Crystal record: LiMg2La (Fm-3m)

This crystal was modelled from CaMg2La (Fm-3m) by replacing Ca by Li.

How was it computed?
The geometry is from PBEsol (VASP, 520 eV cutoff) under symmetry constraints. Single-point runs followed with G0W0@PBEsol (VASP). Values from the machine-learned potential SevenNet-0 and r2SCAN (VASP) follow a separate relaxation.

Computing times, on virtual CPUs of a shared AMD EPYC server
Method | k-points | One run
PBEsol (VASP) | 8×8×8 | 27 s on 1 CPU
r2SCAN (VASP) | 8×8×8 | 64 s on 2 CPUs
v2-sregTM (VASP) | 8×8×8 | 69 s on 1 CPU
HSE06 (VASP) | 6×6×6 | 4.2 min on 2 CPUs
G0W0@PBEsol (VASP) | 6×6×6 | 6 min on 16 CPUs
SevenNet-0 | n/a | under 1 s on 1 CPU
One run is the wall time to compute the 4-atom cell from scratch, at fixed geometry with those k-points, plus any analysis of its bands, orbitals and charges, which differs between methods. HSE06 (VASP) takes its exact exchange from every second k-point along each axis. G0W0@PBEsol (VASP) takes its exchange and screening from every second k-point along each axis.

The Fermi velocity is from interpolated bands, which at times puts it 10 to 20% too low. The density of states is a broadened average over interpolated bands, and can be 20% or more from the value at the Fermi level itself.

Where are the atoms?
data_LiMg2La
_symmetry_space_group_name_H-M 'Fm-3m'
_symmetry_Int_Tables_number 225
_cell_length_a 7.429
_cell_length_b 7.429
_cell_length_c 7.429
_cell_angle_alpha 90
_cell_angle_beta 90
_cell_angle_gamma 90
loop_
_atom_site_label
_atom_site_fract_x
_atom_site_fract_y
_atom_site_fract_z
Mg1 0.25 0.25 0.25
Li1 0 0 0
La1 0 0 0.5

What does the calculation predict?
Property | PBEsol | G0W0@PBEsol | SevenNet-0 | r2SCAN
Formation energy (eV/atom) | −0.018 | n/a | −0.023 | −0.032
Volume per atom (Å³) | 25.63 | n/a | 26.94 | 26.57
Bulk modulus (GPa) | n/a | n/a | 30 | n/a
Density of states at E_F (states/eV per atom) | 0.62 | 0.45 | n/a | 0.63
Highest phonon at Γ (cm⁻¹) | 255 | n/a | 174 | n/a
Mean Fermi velocity (10⁵ m/s) | 3.4 | 4.4 | n/a | 3.5

It has no band gap in PBEsol. It has none in HSE06 either.

What is known of its stability?
At 0 K, PBEsol finds no imaginary vibration at the zone centre, though SevenNet-0 finds a vibration that is very soft or unstable.